Relaxed structures: Au4CuSi

In Au4CuSi, every Au atom was replaced by Li, Zn or Ag. Each began in the structure of Au4CuSi, and the atoms and the lattice relaxed within its symmetry.

Au4CuSi (P4/mmm), relaxed in PBEsol (our DFT code):
{"group": "P4/mmm", "cell": {"a": 4.271, "c": 5.675}, "sites": [["Au", "4i", 0, 0.5, 0.2519], ["Cu", "1a", 0, 0, 0], ["Si", "1d", 0.5, 0.5, 0.5]]}

Au4CuSi (P4/mmm), relaxed in AM05 (VASP):
{"group": "P4/mmm", "cell": {"a": 4.267, "c": 5.669}, "sites": [["Au", "4i", 0, 0.5, 0.2522], ["Cu", "1a", 0, 0, 0], ["Si", "1d", 0.5, 0.5, 0.5]]}

Au4CuSi (P4/mmm), relaxed in r2SCAN+SOC (our DFT code):
{"group": "P4/mmm", "cell": {"a": 4.297, "c": 5.68}, "sites": [["Au", "4i", 0, 0.5, 0.2523], ["Cu", "1a", 0, 0, 0], ["Si", "1d", 0.5, 0.5, 0.5]]}

Au4CuSi (P4/mmm), relaxed in HSE06 (our DFT code):
{"group": "P4/mmm", "cell": {"a": 4.318, "c": 5.733}, "sites": [["Au", "4i", 0, 0.5, 0.2535], ["Cu", "1a", 0, 0, 0], ["Si", "1d", 0.5, 0.5, 0.5]]}

Au4CuSi (P4/mmm), relaxed in HISS (our DFT code):
{"group": "P4/mmm", "cell": {"a": 4.315, "c": 5.708}, "sites": [["Au", "4i", 0, 0.5, 0.254], ["Cu", "1a", 0, 0, 0], ["Si", "1d", 0.5, 0.5, 0.5]]}

Li4CuSi (P4/mmm), unstable to distortion according to a learned potential, relaxed in PBEsol (our DFT code):
{"group": "P4/mmm", "cell": {"a": 4.21, "c": 6.177}, "sites": [["Cu", "1a", 0, 0, 0], ["Li", "4i", 0, 0.5, 0.2557], ["Si", "1d", 0.5, 0.5, 0.5]]}

Li4CuSi (P4/mmm), unstable to distortion according to a learned potential, relaxed in AM05 (VASP):
{"group": "P4/mmm", "cell": {"a": 4.224, "c": 6.212}, "sites": [["Cu", "1a", 0, 0, 0], ["Li", "4i", 0, 0.5, 0.2572], ["Si", "1d", 0.5, 0.5, 0.5]]}

Li4CuSi (P4/mmm), unstable to distortion according to a learned potential, relaxed in r2SCAN+SOC (our DFT code):
{"group": "P4/mmm", "cell": {"a": 4.248, "c": 6.281}, "sites": [["Cu", "1a", 0, 0, 0], ["Li", "4i", 0, 0.5, 0.2587], ["Si", "1d", 0.5, 0.5, 0.5]]}

Li4CuSi (P4/mmm), unstable to distortion according to a learned potential, relaxed in HSE06 (our DFT code):
{"group": "P4/mmm", "cell": {"a": 4.241, "c": 6.389}, "sites": [["Cu", "1a", 0, 0, 0], ["Li", "4i", 0, 0.5, 0.2649], ["Si", "1d", 0.5, 0.5, 0.5]]}

Li4CuSi (P4/mmm), unstable to distortion according to a learned potential, relaxed in HISS (our DFT code):
{"group": "P4/mmm", "cell": {"a": 4.216, "c": 6.582}, "sites": [["Cu", "1a", 0, 0, 0], ["Li", "4i", 0, 0.5, 0.2668], ["Si", "1d", 0.5, 0.5, 0.5]]}

Zn4CuSi (P4/mmm), relaxed in PBEsol (our DFT code):
{"group": "P4/mmm", "cell": {"a": 4.024, "c": 5.777}, "sites": [["Cu", "1a", 0, 0, 0], ["Si", "1d", 0.5, 0.5, 0.5], ["Zn", "4i", 0, 0.5, 0.2401]]}

Zn4CuSi (P4/mmm), relaxed in AM05 (VASP):
{"group": "P4/mmm", "cell": {"a": 4.034, "c": 5.768}, "sites": [["Cu", "1a", 0, 0, 0], ["Si", "1d", 0.5, 0.5, 0.5], ["Zn", "4i", 0, 0.5, 0.241]]}

Zn4CuSi (P4/mmm), relaxed in r2SCAN+SOC (our DFT code):
{"group": "P4/mmm", "cell": {"a": 4.057, "c": 5.757}, "sites": [["Cu", "1a", 0, 0, 0], ["Si", "1d", 0.5, 0.5, 0.5], ["Zn", "4i", 0, 0.5, 0.2403]]}

Zn4CuSi (P4/mmm), relaxed in HSE06 (our DFT code):
{"group": "P4/mmm", "cell": {"a": 4.096, "c": 5.901}, "sites": [["Cu", "1a", 0, 0, 0], ["Si", "1d", 0.5, 0.5, 0.5], ["Zn", "4i", 0, 0.5, 0.2431]]}

Zn4CuSi (P4/mmm), relaxed in HISS (our DFT code):
{"group": "P4/mmm", "cell": {"a": 4.075, "c": 5.882}, "sites": [["Cu", "1a", 0, 0, 0], ["Si", "1d", 0.5, 0.5, 0.5], ["Zn", "4i", 0, 0.5, 0.2441]]}

Ag4CuSi (P4/mmm), relaxed in PBEsol (our DFT code):
{"group": "P4/mmm", "cell": {"a": 4.234, "c": 5.837}, "sites": [["Ag", "4i", 0, 0.5, 0.2521], ["Cu", "1a", 0, 0, 0], ["Si", "1d", 0.5, 0.5, 0.5]]}

Ag4CuSi (P4/mmm), relaxed in AM05 (VASP):
{"group": "P4/mmm", "cell": {"a": 4.233, "c": 5.844}, "sites": [["Ag", "4i", 0, 0.5, 0.2528], ["Cu", "1a", 0, 0, 0], ["Si", "1d", 0.5, 0.5, 0.5]]}

Ag4CuSi (P4/mmm), relaxed in r2SCAN+SOC (our DFT code):
{"group": "P4/mmm", "cell": {"a": 4.275, "c": 5.9}, "sites": [["Ag", "4i", 0, 0.5, 0.2522], ["Cu", "1a", 0, 0, 0], ["Si", "1d", 0.5, 0.5, 0.5]]}

Ag4CuSi (P4/mmm), relaxed in HSE06 (our DFT code):
{"group": "P4/mmm", "cell": {"a": 4.296, "c": 6.028}, "sites": [["Ag", "4i", 0, 0.5, 0.256], ["Cu", "1a", 0, 0, 0], ["Si", "1d", 0.5, 0.5, 0.5]]}

Ag4CuSi (P4/mmm), relaxed in HISS (our DFT code):
{"group": "P4/mmm", "cell": {"a": 4.294, "c": 6.043}, "sites": [["Ag", "4i", 0, 0.5, 0.2568], ["Cu", "1a", 0, 0, 0], ["Si", "1d", 0.5, 0.5, 0.5]]}

Li4CuSi (P4/mmm), held on the lattice of Au4CuSi, relaxed in r2SCAN (our DFT code):
{"group": "P4/mmm", "cell": {"a": 4.299, "c": 5.726}, "sites": [["Cu", "1a", 0, 0, 0], ["Li", "4i", 0, 0.5, 0.2534], ["Si", "1d", 0.5, 0.5, 0.5]]}

Li4CuSi (P4/mmm), held on the lattice of Au4CuSi, relaxed in PBEsol (our DFT code):
{"group": "P4/mmm", "cell": {"a": 4.271, "c": 5.675}, "sites": [["Cu", "1a", 0, 0, 0], ["Li", "4i", 0, 0.5, 0.2515], ["Si", "1d", 0.5, 0.5, 0.5]]}

Li4CuSi (P4/mmm), held on the lattice of Au4CuSi, relaxed in AM05 (VASP):
{"group": "P4/mmm", "cell": {"a": 4.266, "c": 5.672}, "sites": [["Cu", "1a", 0, 0, 0], ["Li", "4i", 0, 0.5, 0.252], ["Si", "1d", 0.5, 0.5, 0.5]]}

Li4CuSi (P4/mmm), held on the lattice of Au4CuSi, relaxed in r2SCAN+SOC (our DFT code):
{"group": "P4/mmm", "cell": {"a": 4.296, "c": 5.682}, "sites": [["Cu", "1a", 0, 0, 0], ["Li", "4i", 0, 0.5, 0.2529], ["Si", "1d", 0.5, 0.5, 0.5]]}

Li4CuSi (P4/mmm), held on the lattice of Au4CuSi, relaxed in HSE06 (our DFT code):
{"group": "P4/mmm", "cell": {"a": 4.318, "c": 5.733}, "sites": [["Cu", "1a", 0, 0, 0], ["Li", "4i", 0, 0.5, 0.2582], ["Si", "1d", 0.5, 0.5, 0.5]]}

Li4CuSi (P4/mmm), held on the lattice of Au4CuSi, relaxed in HISS (our DFT code):
{"group": "P4/mmm", "cell": {"a": 4.315, "c": 5.709}, "sites": [["Cu", "1a", 0, 0, 0], ["Li", "4i", 0, 0.5, 0.2587], ["Si", "1d", 0.5, 0.5, 0.5]]}
